Relaxed structures: NiCu

Films of NiCu with (110) faces were cut to different thicknesses. Each has the bulk's composition, and bare surfaces. Indices refer to the conventional cell of the ordered crystal (P4/mmm). On the cubic axes of the simpler crystal in which Ni and Cu aren't told apart, (110) is of the type {100}. The in-plane lattice was held at the bulk's, and all atoms relaxed.

The (110) surface of NiCu (P4/mmm), 7.0 Å film, relaxed in PBEsol (Quantum ESPRESSO):
8
Lattice="3.5384 0 0 0 3.4857 0 0 0 18.2356" pbc="T T F"
Cu 1.769 0 6.497
Ni 0 1.743 6.578
Ni 0 0 8.232
Cu 1.769 1.743 8.244
Cu 1.769 0 9.991
Ni 0 1.743 10.003
Ni 0 0 11.658
Cu 1.769 1.743 11.739
